Relaxed structures: MgZnSi2O6

In MgZnSi2O6, one Mg atom in 4 was replaced by Li or Sb. All runs used one cell of 40 atoms, in which the atoms and the lattice relaxed.

Li substituting for Mg in MgZnSi2O6 (R3), 1 in 4, spin-polarized, relaxed in PBEsol (VASP):
{"group": "R3", "cell": {"a": 9.492, "c": 13.674}, "sites": [["Li", "3a", 0, 0, 0.3701], ["Mg", "9b", 0.1672, 0.8327, 0.6921], ["O", "9b", 0.0053, 0.8133, 0.5736], ["O", "9b", 0.0065, 0.3142, 0.5751], ["O", "9b", 0.0201, 0.171, 0.095], ["O", "9b", 0.0222, 0.6721, 0.0938], ["O", "9b", 0.0223, 0.8586, 0.2389], ["O", "9b", 0.1488, 0.4763, 0.0953], ["O", "9b", 0.1609, 0.0165, 0.7617], ["O", "9b", 0.1721, 0.1499, 0.9074], ["Si", "3a", 0, 0, 0.1614], ["Si", "3a", 0, 0, 0.8412], ["Si", "9b", 0.0004, 0.5002, 0.1572], ["Si", "9b", 0.1656, 0.3336, 0.1728], ["Zn", "3a", 0, 0, 0.6319], ["Zn", "9b", 0.1718, 0.3439, 0.9689]]}

Sb substituting for Mg in MgZnSi2O6 (R3), 1 in 4, spin-polarized, relaxed in PBEsol (VASP):
{"group": "R3", "cell": {"a": 9.539, "c": 14.494}, "sites": [["Mg", "9b", 0.0051, 0.5059, 0.3642], ["O", "9b", 0.0014, 0.6922, 0.4332], ["O", "9b", 0.005, 0.8075, 0.5781], ["O", "9b", 0.0122, 0.8522, 0.2223], ["O", "9b", 0.0224, 0.3548, 0.2424], ["O", "9b", 0.0256, 0.1768, 0.0887], ["O", "9b", 0.1484, 0.4809, 0.1105], ["O", "9b", 0.1622, 0.0147, 0.7694], ["O", "9b", 0.1707, 0.1424, 0.9084], ["Sb", "3a", 0, 0, 0.3576], ["Si", "3a", 0, 0, 0.1457], ["Si", "3a", 0, 0, 0.839], ["Si", "9b", 0.0009, 0.5025, 0.8378], ["Si", "9b", 0.1683, 0.338, 0.5001], ["Zn", "3a", 0, 0, 0.6187], ["Zn", "9b", 0.002, 0.5023, 0.6245]]}
